Relaxed structures: SnGeSeTe

Films of SnGeSeTe with (11-20) faces were cut to different thicknesses. Each has the bulk's composition, and bare surfaces. The in-plane lattice was held at the bulk's, and all atoms relaxed.

The (11-20) surface of SnGeSeTe (R3m), 6.4 Å film, relaxed in PBE (VASP):
12
Lattice="7.655 0.0017 0 -2.3591 6.9697 0 0 0 17.2405" pbc="T T F"
Te 1.007 1.751 6.489
Sn 1.835 6.931 6.565
Se 3.865 5.35 6.694
Ge -1.027 3.287 6.774
Se 5.205 1.809 8.62
Sn 2.664 3.551 8.62
Te 0.053 5.338 8.62
Ge 5.13 6.947 8.62
Ge -1.027 3.287 10.466
Se 3.865 5.35 10.546
Sn 1.835 6.931 10.675
Te 1.007 1.751 10.751
